Relaxed structures: Hf2TaC2N

In Hf2TaC2N, every Ta atom was replaced by Ti or Zr. Each began in the structure of Hf2TaC2N, and the atoms and the lattice relaxed within its symmetry.

Hf2TaC2N (P-3m1), relaxed in PBE (GPAW):
{"group": "P-3m1", "cell": {"a": 3.231, "c": 7.876}, "sites": [["C", "2d", "1/3", "2/3", 0.1627], ["Hf", "2d", "1/3", "2/3", 0.6749], ["N", "1b", 0, 0, 0.5], ["Ta", "1a", 0, 0, 0]]}

Hf2TaC2N (P-3m1), relaxed in PW91 (SIESTA):
{"group": "P-3m1", "cell": {"a": 3.231, "c": 7.869}, "sites": [["C", "2d", "1/3", "2/3", 0.1629], ["Hf", "2d", "1/3", "2/3", 0.6753], ["N", "1b", 0, 0, 0.5], ["Ta", "1a", 0, 0, 0]]}

Hf2TiC2N (P-3m1), relaxed in PBE (GPAW):
{"group": "P-3m1", "cell": {"a": 3.21, "c": 7.811}, "sites": [["C", "2d", "1/3", "2/3", 0.1596], ["Hf", "2d", "1/3", "2/3", 0.6777], ["N", "1b", 0, 0, 0.5], ["Ti", "1a", 0, 0, 0]]}

Hf2TiC2N (P-3m1), relaxed in PW91 (SIESTA):
{"group": "P-3m1", "cell": {"a": 3.208, "c": 7.811}, "sites": [["C", "2d", "1/3", "2/3", 0.1598], ["Hf", "2d", "1/3", "2/3", 0.6778], ["N", "1b", 0, 0, 0.5], ["Ti", "1a", 0, 0, 0]]}

Hf2ZrC2N (P-3m1), relaxed in PBE (GPAW):
{"group": "P-3m1", "cell": {"a": 3.281, "c": 8.046}, "sites": [["C", "2d", "1/3", "2/3", 0.174], ["Hf", "2d", "1/3", "2/3", 0.6703], ["N", "1b", 0, 0, 0.5], ["Zr", "1a", 0, 0, 0]]}

Hf2ZrC2N (P-3m1), relaxed in PW91 (SIESTA):
{"group": "P-3m1", "cell": {"a": 3.283, "c": 8.053}, "sites": [["C", "2d", "1/3", "2/3", 0.175], ["Hf", "2d", "1/3", "2/3", 0.6704], ["N", "1b", 0, 0, 0.5], ["Zr", "1a", 0, 0, 0]]}

Hf2ZrC2N (P-3m1), held on the lattice of Hf2TaC2N, relaxed in PBE (GPAW):
{"group": "P-3m1", "cell": {"a": 3.231, "c": 7.876}, "sites": [["C", "2d", "1/3", "2/3", 0.1735], ["Hf", "2d", "1/3", "2/3", 0.6693], ["N", "1b", 0, 0, 0.5], ["Zr", "1a", 0, 0, 0]]}

Hf2ZrC2N (P-3m1), held on the lattice of Hf2TaC2N, relaxed in PW91 (SIESTA):
{"group": "P-3m1", "cell": {"a": 3.231, "c": 7.869}, "sites": [["C", "2d", "1/3", "2/3", 0.1744], ["Hf", "2d", "1/3", "2/3", 0.6694], ["N", "1b", 0, 0, 0.5], ["Zr", "1a", 0, 0, 0]]}
